Relaxed structures: InAlS3

Biaxial strain was applied to InAlS3 in the (10-10) plane. Positive strain is tensile. Indices refer to the conventional cell of the ordered crystal (P63/mmc). The atoms and the rest of the lattice relaxed, so that the only stress is the imposed one.

InAlS3 (P63/mmc), -2% biaxial strain in the (10-10) plane, relaxed in PBEsol (VASP):
{"group": "Cmcm", "cell": {"a": 3.858, "b": 6.971, "c": 14.905}, "sites": [["Al", "4c", 0, 0.3411, 0.75], ["In", "4a", 0, 0, 0], ["S", "4c", 0, 0.0126, 0.75], ["S", "8f", 0, 0.3309, 0.5892]]}

InAlS3 (P63/mmc), -1% biaxial strain in the (10-10) plane, relaxed in PBEsol (VASP):
{"group": "Cmcm", "cell": {"a": 3.897, "b": 6.894, "c": 15.057}, "sites": [["Al", "4c", 0, 0.3373, 0.75], ["In", "4a", 0, 0, 0], ["S", "4c", 0, 0.0065, 0.75], ["S", "8f", 0, 0.3322, 0.5894]]}

InAlS3 (P63/mmc), +1% biaxial strain in the (10-10) plane, relaxed in PBEsol (VASP):
{"group": "Cmcm", "cell": {"a": 3.976, "b": 6.746, "c": 15.361}, "sites": [["Al", "4c", 0, 0.3291, 0.75], ["In", "4a", 0, 0, 0], ["S", "4c", 0, 0.0068, 0.25], ["S", "8f", 0, 0.3344, 0.5896]]}

InAlS3 (P63/mmc), +2% biaxial strain in the (10-10) plane, relaxed in PBEsol (VASP):
{"group": "Cmcm", "cell": {"a": 4.016, "b": 6.674, "c": 15.513}, "sites": [["Al", "4c", 0, 0.3248, 0.75], ["In", "4a", 0, 0, 0], ["S", "4c", 0, 0.014, 0.25], ["S", "8f", 0, 0.3353, 0.5897]]}

InAlS3 (P63/mmc), +2% biaxial strain in the (10-10) plane, other dimensions held, relaxed in PBEsol (VASP):
{"group": "Cmcm", "cell": {"a": 4.016, "b": 6.819, "c": 15.513}, "sites": [["Al", "4c", 0, 0.329, 0.75], ["In", "4a", 0, 0, 0], ["S", "4c", 0, 0.0067, 0.25], ["S", "8f", 0, 0.3339, 0.5893]]}
